Relaxed structures: Hf2Nb2S5Te3

In Hf2Nb2S5Te3, one Te atom in 6 (site 3 of 3) was replaced by As or Bi. All runs used one cell of 24 atoms, in which the atoms and the lattice relaxed.

Hf2Nb2S5Te3 (Pm), relaxed in r2SCAN+D3(BJ) (our DFT code):
{"group": "Pm", "cell": {"a": 6.24, "b": 3.585, "c": 13.061, "beta": 94.13}, "sites": [["Hf", "1a", 0.9685, 0, 0.5169], ["Hf", "1b", 0.5238, 0.5, 0.9939], ["Nb", "1a", 0.0248, 0, 0.9936], ["Nb", "1b", 0.4785, 0.5, 0.5096], ["S", "1a", 0.3307, 0, 0.6186], ["S", "1a", 0.6254, 0, 0.4018], ["S", "1b", 0.1719, 0.5, 0.886], ["S", "1b", 0.8241, 0.5, 0.6254], ["S", "1b", 0.8763, 0.5, 0.1004], ["Te", "1a", 0.3745, 0, 0.1423], ["Te", "1a", 0.674, 0, 0.8465], ["Te", "1b", 0.1274, 0.5, 0.3651]]}

Hf2Nb2S5Te3 (Pm), relaxed in rVV10 (our DFT code):
{"group": "Pm", "cell": {"a": 6.309, "b": 3.621, "c": 13.127, "beta": 94.64}, "sites": [["Hf", "1a", 0.525, 0, 0.9938], ["Hf", "1b", 0.9675, 0.5, 0.5178], ["Nb", "1a", 0.4764, 0, 0.5093], ["Nb", "1b", 0.0265, 0.5, 0.9935], ["S", "1a", 0.1714, 0, 0.8846], ["S", "1a", 0.8253, 0, 0.6269], ["S", "1a", 0.8794, 0, 0.1014], ["S", "1b", 0.3317, 0.5, 0.6197], ["S", "1b", 0.6228, 0.5, 0.4009], ["Te", "1a", 0.1226, 0, 0.3629], ["Te", "1b", 0.379, 0.5, 0.1449], ["Te", "1b", 0.6726, 0.5, 0.8441]]}

Hf2Nb2S5Te3 (Pm), relaxed in r2SCAN+rVV10 (our DFT code):
{"group": "Pm", "cell": {"a": 6.247, "b": 3.588, "c": 13.105, "beta": 94.09}, "sites": [["Hf", "1a", 0.9687, 0, 0.5169], ["Hf", "1b", 0.5234, 0.5, 0.9939], ["Nb", "1a", 0.0244, 0, 0.9936], ["Nb", "1b", 0.4788, 0.5, 0.5095], ["S", "1a", 0.331, 0, 0.6183], ["S", "1a", 0.6261, 0, 0.402], ["S", "1b", 0.1717, 0.5, 0.8863], ["S", "1b", 0.8242, 0.5, 0.6251], ["S", "1b", 0.8757, 0.5, 0.1002], ["Te", "1a", 0.3739, 0, 0.1419], ["Te", "1a", 0.674, 0, 0.8469], ["Te", "1b", 0.1281, 0.5, 0.3655]]}

Hf2Nb2S5Te3 (Pm), relaxed in HSE06+D3(BJ) (our DFT code):
{"group": "Pm", "cell": {"a": 6.11, "b": 3.508, "c": 12.487, "beta": 94.06}, "sites": [["Hf", "1a", 0.9738, 0, 0.5165], ["Hf", "1b", 0.5192, 0.5, 0.9946], ["Nb", "1a", 0.0211, 0, 0.9942], ["Nb", "1b", 0.4819, 0.5, 0.5085], ["S", "1a", 0.3374, 0, 0.6247], ["S", "1a", 0.6297, 0, 0.3944], ["S", "1b", 0.1657, 0.5, 0.8791], ["S", "1b", 0.8256, 0.5, 0.6319], ["S", "1b", 0.8735, 0.5, 0.108], ["Te", "1a", 0.3693, 0, 0.1501], ["Te", "1a", 0.6712, 0, 0.8405], ["Te", "1b", 0.1318, 0.5, 0.3576]]}

Hf2Nb2S5Te3 (Pm), relaxed in rev-vdW-DF2 (CP2K):
{"group": "Pm", "cell": {"a": 6.214, "b": 3.58, "c": 13.092, "beta": 95.1}, "sites": [["Hf", "1a", 0.5327, 0, 0.9922], ["Hf", "1b", 0.959, 0.5, 0.5186], ["Nb", "1a", 0.4693, 0, 0.5119], ["Nb", "1b", 0.0351, 0.5, 0.9917], ["S", "1a", 0.178, 0, 0.8825], ["S", "1a", 0.8207, 0, 0.6279], ["S", "1a", 0.8895, 0, 0.0992], ["S", "1b", 0.3246, 0.5, 0.622], ["S", "1b", 0.6121, 0.5, 0.4033], ["Te", "1a", 0.111, 0, 0.3642], ["Te", "1b", 0.391, 0.5, 0.1436], ["Te", "1b", 0.677, 0.5, 0.8429]]}

As substituting for Te (site 3 of 3) in Hf2Nb2S5Te3 (Pm), 1 in 6, relaxed in r2SCAN+D3(BJ) (our DFT code):
24
Lattice="0 -7.144 0 6.2317 -3.572 0.2423 0.472 3.572 12.9272" pbc="T T T"
S 0.8 -5.356 1.293
S 0.8 -1.788 1.293
Te 3.906 -7.144 1.934
Te 3.992 -3.572 1.963
Te 5.613 -8.928 4.958
Te 5.613 -5.36 4.958
S 2.52 -3.572 5.32
S 2.525 0 5.309
Hf 0.436 -3.572 6.747
Hf 0.438 0 6.736
Nb 3.487 -5.366 6.758
Nb 3.487 -1.778 6.758
S 4.451 -7.144 8.231
S 1.392 -5.365 8.193
S 4.458 -3.572 8.212
S 1.392 -1.779 8.193
Te 2.454 -3.572 10.955
As 2.404 0 11.184
S 5.58 -5.358 11.573
S 5.58 -1.786 11.573
Nb 0.491 0 12.719
Hf 3.42 -1.771 12.892
Hf 3.42 1.771 12.892
Nb 6.499 0 13.001

As substituting for Te (site 3 of 3) in Hf2Nb2S5Te3 (Pm), 1 in 6, relaxed in rVV10 (our DFT code):
24
Lattice="0 -7.2182 0 6.2945 -3.6091 0.2639 0.5193 3.6091 12.9833" pbc="T T T"
S 0.799 -5.409 1.321
S 0.799 -1.809 1.321
Te 3.928 -7.218 1.992
Te 4.019 -3.609 2.026
Te 5.707 -9.02 4.964
Te 5.707 -5.417 4.964
S 2.571 -3.609 5.335
S 2.578 0 5.322
Nb 3.553 -5.424 6.79
Hf 0.465 -3.609 6.787
Nb 3.553 -1.794 6.79
Hf 0.467 0 6.772
S 1.425 -5.422 8.249
S 1.425 -1.796 8.249
S 4.513 -7.218 8.295
S 4.524 -3.609 8.271
Te 2.524 -3.609 10.989
As 2.472 0 11.195
S 5.677 -5.414 11.629
S 5.677 -1.804 11.629
Nb 0.542 0 12.777
Hf 3.493 -1.787 12.962
Hf 3.493 1.787 12.962
Nb 6.598 0 13.079

As substituting for Te (site 3 of 3) in Hf2Nb2S5Te3 (Pm), 1 in 6, relaxed in r2SCAN+rVV10 (our DFT code):
24
Lattice="0 -7.1512 0 6.2373 -3.5756 0.2397 0.4655 3.5756 12.9673" pbc="T T T"
S 0.806 -5.361 1.295
S 0.806 -1.79 1.295
Te 3.916 -7.151 1.933
Te 4 -3.576 1.963
Te 5.608 -8.937 4.974
Te 5.608 -5.366 4.974
S 2.513 -3.576 5.337
S 2.518 0 5.327
Nb 3.482 -5.371 6.776
Hf 0.428 -3.576 6.767
Nb 3.482 -1.78 6.776
Hf 0.43 0 6.756
S 4.447 -7.151 8.25
S 1.385 -5.37 8.214
S 4.454 -3.576 8.231
S 1.385 -1.781 8.214
Te 2.453 -3.576 10.992
As 2.404 0 11.222
S 5.583 -5.364 11.611
S 5.583 -1.787 11.611
Nb 0.489 0 12.759
Hf 3.421 -1.773 12.93
Hf 3.421 1.773 12.93
Nb 6.503 0 13.041

As substituting for Te (site 3 of 3) in Hf2Nb2S5Te3 (Pm), 1 in 6, relaxed in HSE06+D3(BJ) (our DFT code):
24
Lattice="0 -7.0057 0 6.0996 -3.5029 0.2104 0.4188 3.5029 12.3355" pbc="T T T"
S 0.818 -5.244 1.332
S 0.818 -1.762 1.332
Te 3.86 -7.006 1.931
Te 3.96 -3.503 1.967
Te 5.436 -8.754 4.614
Te 5.436 -5.257 4.614
S 2.406 -3.503 4.973
S 2.413 0 4.955
Nb 3.362 -5.267 6.419
Hf 0.365 -3.503 6.433
Nb 3.362 -1.739 6.419
Hf 0.366 0 6.415
S 4.288 -7.006 7.916
S 1.334 -5.267 7.894
S 4.296 -3.503 7.891
S 1.334 -1.739 7.894
Te 2.391 -3.503 10.386
As 2.313 0 10.566
S 5.458 -5.266 10.947
S 5.458 -1.74 10.947
Nb 0.468 0 12.147
Hf 3.341 -1.739 12.305
Hf 3.341 1.739 12.305
Nb 6.338 0 12.409

As substituting for Te (site 3 of 3) in Hf2Nb2S5Te3 (Pm), 1 in 6, relaxed in rev-vdW-DF2 (CP2K):
24
Lattice="0 -7.1251 0 6.1978 -3.5625 0.2945 0.5772 3.5625 12.9407" pbc="T T T"
S 0.728 -5.341 1.287
S 0.728 -1.784 1.287
Te 3.82 -7.125 1.978
Te 3.881 -3.563 2.02
Te 5.72 -8.903 4.997
Te 5.72 -5.347 4.997
S 2.626 -3.563 5.366
S 2.633 0 5.35
Nb 3.576 -5.354 6.824
Hf 0.543 -3.563 6.782
Nb 3.576 -1.771 6.824
Hf 0.546 0 6.765
S 1.472 -5.354 8.247
S 1.472 -1.771 8.247
S 4.525 -7.125 8.327
S 4.538 -3.563 8.299
Te 2.512 -3.563 10.944
As 2.469 0 11.146
S 5.609 -5.347 11.582
S 5.609 -1.778 11.582
Hf 3.455 -1.758 12.908
Hf 3.455 1.758 12.908
Nb 6.717 -3.563 12.992
Nb 6.527 0 13.047

Bi substituting for Te (site 3 of 3) in Hf2Nb2S5Te3 (Pm), 1 in 6, relaxed in r2SCAN+D3(BJ) (our DFT code):
24
Lattice="0 -7.1434 0 6.2062 -3.5717 0.2516 0.4807 3.5717 13.1649" pbc="T T T"
S 0.807 -5.35 1.373
S 0.807 -1.794 1.373
Te 3.925 -7.143 2.03
Te 3.97 -3.572 2.067
Te 5.603 -8.924 5.03
Te 5.603 -5.363 5.03
S 2.519 -3.572 5.386
S 2.524 0 5.379
Nb 3.48 -5.361 6.831
Hf 0.44 -3.572 6.815
Nb 3.48 -1.783 6.831
Hf 0.436 0 6.795
S 4.433 -7.143 8.305
S 1.386 -5.366 8.27
S 4.441 -3.572 8.297
S 1.386 -1.778 8.27
Bi 2.364 0 11.043
Te 2.461 -3.572 11.255
S 5.557 -5.385 11.885
S 5.557 -1.758 11.885
Nb 6.654 -3.572 13.342
Hf 3.449 -1.796 13.261
Nb 6.476 0 13.314
Hf 3.449 1.796 13.261

Bi substituting for Te (site 3 of 3) in Hf2Nb2S5Te3 (Pm), 1 in 6, relaxed in rVV10 (our DFT code):
24
Lattice="0 -7.2142 0 6.2663 -3.6071 0.2775 0.5371 3.6071 13.2439" pbc="T T T"
S 0.811 -5.405 1.405
S 0.811 -1.809 1.405
Te 3.954 -7.214 2.096
Te 3.999 -3.607 2.133
Te 5.698 -9.012 5.048
Te 5.698 -5.416 5.048
S 2.572 -3.607 5.41
S 2.577 0 5.402
Hf 0.464 0 6.839
Nb 3.545 -5.414 6.875
Hf 0.471 -3.607 6.863
Nb 3.545 -1.8 6.875
S 1.418 -5.42 8.337
S 1.418 -1.795 8.337
S 4.494 -7.214 8.38
S 4.504 -3.607 8.371
Bi 2.448 0 11.084
Te 2.545 -3.607 11.304
S 5.669 -5.437 11.965
S 5.669 -1.777 11.965
Hf 3.534 -1.813 13.358
Nb 6.58 0 13.418
Hf 3.534 1.813 13.358
Nb 6.758 -3.607 13.469

Bi substituting for Te (site 3 of 3) in Hf2Nb2S5Te3 (Pm), 1 in 6, relaxed in r2SCAN+rVV10 (our DFT code):
24
Lattice="0 -7.1482 0 6.2111 -3.5741 0.2486 0.4731 3.5741 13.2069" pbc="T T T"
S 0.812 -5.353 1.375
S 0.812 -1.795 1.375
Te 3.932 -7.148 2.03
Te 3.979 -3.574 2.066
Te 5.598 -8.93 5.047
Te 5.598 -5.366 5.047
S 2.512 -3.574 5.404
S 2.517 0 5.397
Hf 0.433 -3.574 6.836
Hf 0.428 0 6.817
Nb 3.474 -5.364 6.85
Nb 3.474 -1.784 6.85
S 4.429 -7.148 8.325
S 1.38 -5.369 8.292
S 4.437 -3.574 8.318
S 1.38 -1.779 8.292
Bi 2.362 0 11.082
Te 2.458 -3.574 11.294
S 5.558 -5.389 11.923
S 5.558 -1.759 11.923
Hf 3.447 -1.798 13.301
Hf 3.447 1.798 13.301
Nb 6.656 -3.574 13.383
Nb 6.477 0 13.352

Bi substituting for Te (site 3 of 3) in Hf2Nb2S5Te3 (Pm), 1 in 6, relaxed in HSE06+D3(BJ) (our DFT code):
24
Lattice="0 -7.0002 0 6.0601 -3.5001 0.2214 0.4295 3.5001 12.5683" pbc="T T T"
S 0.82 -5.239 1.416
S 0.82 -1.761 1.416
Te 3.88 -7 2.031
Te 3.922 -3.5 2.063
Te 5.416 -8.745 4.685
Te 5.416 -5.255 4.685
S 2.402 -3.5 5.033
S 2.409 0 5.025
Nb 3.348 -5.255 6.495
Hf 0.368 -3.5 6.495
Nb 3.348 -1.745 6.495
Hf 0.363 0 6.47
S 4.26 -7 7.992
S 1.322 -5.261 7.973
S 4.272 -3.5 7.982
S 1.322 -1.739 7.973
Bi 2.279 0 10.459
Te 2.392 -3.5 10.664
S 5.425 -5.287 11.245
S 5.425 -1.713 11.245
Nb 6.484 -3.5 12.732
Hf 3.364 -1.769 12.663
Nb 6.313 0 12.716
Hf 3.364 1.769 12.663

Bi substituting for Te (site 3 of 3) in Hf2Nb2S5Te3 (Pm), 1 in 6, relaxed in rev-vdW-DF2 (CP2K):
24
Lattice="0 -7.1358 0 6.1766 -3.5679 0.303 0.5847 3.5679 13.2332" pbc="T T T"
S 0.735 -5.344 1.375
S 0.735 -1.792 1.375
Te 3.827 -7.136 2.092
Te 3.865 -3.568 2.128
Te 5.715 -8.916 5.085
Te 5.715 -5.356 5.085
S 2.632 -3.568 5.448
S 2.636 0 5.441
Hf 0.547 0 6.845
Nb 3.573 -5.354 6.913
Hf 0.552 -3.568 6.862
Nb 3.573 -1.782 6.913
S 1.468 -5.358 8.337
S 1.468 -1.778 8.337
S 4.515 -7.136 8.409
S 4.524 -3.568 8.405
Bi 2.431 0 11.084
Te 2.518 -3.568 11.294
S 5.589 -5.38 11.959
S 5.589 -1.756 11.959
Hf 3.483 -1.795 13.341
Hf 3.483 1.795 13.341
Nb 6.491 0 13.421
Nb 6.64 -3.568 13.453
